Relaxed structures: Ti2Mo2CN3

A uniaxial stress strained Ti2Mo2CN3 along [0001]. Positive strain is tensile. The atoms and the rest of the lattice relaxed, so that the only stress is the imposed one.

Ti2Mo2CN3 (P3m1), -0.5% uniaxial strain along [0001], spin-polarized, relaxed in PBE (Quantum ESPRESSO):
{"group": "P3m1", "cell": {"a": 2.893, "c": 11.116}, "sites": [["C", "1b", "1/3", "2/3", 0.1232], ["Mo", "1a", 0, 0, 0.0005], ["Mo", "1a", 0, 0, 0.5011], ["N", "1b", "1/3", "2/3", 0.376], ["N", "1c", "2/3", "1/3", 0.628], ["N", "1c", "2/3", "1/3", 0.8702], ["Ti", "1a", 0, 0, 0.2511], ["Ti", "1a", 0, 0, 0.7499]]}

Ti2Mo2CN3 (P3m1), -1% uniaxial strain along [0001], spin-polarized, relaxed in PBE (Quantum ESPRESSO):
{"group": "P3m1", "cell": {"a": 2.896, "c": 11.06}, "sites": [["C", "1b", "1/3", "2/3", 0.1232], ["Mo", "1a", 0, 0, 0.0005], ["Mo", "1a", 0, 0, 0.5011], ["N", "1b", "1/3", "2/3", 0.3759], ["N", "1c", "2/3", "1/3", 0.628], ["N", "1c", "2/3", "1/3", 0.8703], ["Ti", "1a", 0, 0, 0.251], ["Ti", "1a", 0, 0, 0.7499]]}

Ti2Mo2CN3 (P3m1), -1.5% uniaxial strain along [0001], spin-polarized, relaxed in PBE (Quantum ESPRESSO):
{"group": "P3m1", "cell": {"a": 2.9, "c": 11.004}, "sites": [["C", "1b", "1/3", "2/3", 0.1232], ["Mo", "1a", 0, 0, 0.0005], ["Mo", "1a", 0, 0, 0.5011], ["N", "1b", "1/3", "2/3", 0.3759], ["N", "1c", "2/3", "1/3", 0.628], ["N", "1c", "2/3", "1/3", 0.8704], ["Ti", "1a", 0, 0, 0.251], ["Ti", "1a", 0, 0, 0.7499]]}

Ti2Mo2CN3 (P3m1), -1.5% uniaxial strain along [0001], other dimensions held, spin-polarized, relaxed in PBE (Quantum ESPRESSO):
{"group": "P3m1", "cell": {"a": 2.889, "c": 11.004}, "sites": [["C", "1b", "1/3", "2/3", 0.1234], ["Mo", "1a", 0, 0, 0.0005], ["Mo", "1a", 0, 0, 0.5011], ["N", "1b", "1/3", "2/3", 0.3757], ["N", "1c", "2/3", "1/3", 0.6281], ["N", "1c", "2/3", "1/3", 0.8703], ["Ti", "1a", 0, 0, 0.251], ["Ti", "1a", 0, 0, 0.7498]]}
